Cs5RbI6 (P-3m1)

This crystal was built from Cs5RbCl6 (P-3m1; itself made from CsCl by substitution) by replacing Cl by I.

Structure relaxed by PBEsol in our DFT code. Also run on that structure: the hybrid HSE06@PBE (GPAW) and r2SCAN (Quantum ESPRESSO). Relaxed separately: the machine-learned potential SevenNet-0.

Spin-orbit coupling is left out of the properties listed below, though the crystal holds I. The formation energy's elemental references include the I2 molecule.

{"space_group": "P-3m1 (No. 164)", "abc_angstrom": [5.358, 5.358, 26.283], "angles": [90, 90, 120], "sites": [["I", "2c", 0, 0, 0.2457], ["I", "2d", 0.3333, 0.6667, 0.0761], ["I", "2d", 0.6667, 0.3333, 0.4152], ["Rb", "1a", 0, 0, 0], ["Cs", "2d", 0.3333, 0.6667, 0.3304], ["Cs", "2d", 0.6667, 0.3333, 0.1609], ["Cs", "1b", 0, 0, 0.5]]}

Cs has 6 I at 3.81 Å; Rb has 6 I at 3.68 Å.

Property | Method and value
Band gap (eV) | PBEsol gives 3.88, HSE06@PBE gives 4.90, r2SCAN gives 4.53
Formation energy (eV/atom) | PBEsol gives −1.696, SevenNet-0 gives −1.667
Volume per atom (Å³) | PBEsol gives 54.45, SevenNet-0 gives 58.36
Bulk modulus (GPa) | PBEsol gives 10, SevenNet-0 gives 10
Harmonic-mean electron mass (m_e) | PBEsol gives 0.335
Harmonic-mean hole mass (m_e) | PBEsol gives 1.18

In PBEsol the gap is direct; the valence edge is mainly I p.

At 0 K, PBEsol finds a vibration that is very soft or unstable.

Computing times, on virtual CPUs of a shared Intel Xeon (Granite Rapids) server
Method | k-points | One run
PBEsol (our DFT code) | 5×5×1 | 88 s on 1 CPU
r2SCAN (Quantum ESPRESSO) | 5×5×1 | not given
HSE06@PBE (GPAW) | 3×3×1 | not given
SevenNet-0 | n/a | under 1 s on 1 CPU
One run is the wall time to compute the 12-atom cell from scratch, at fixed geometry with those k-points, plus any analysis of its bands, orbitals and charges, which differs between methods.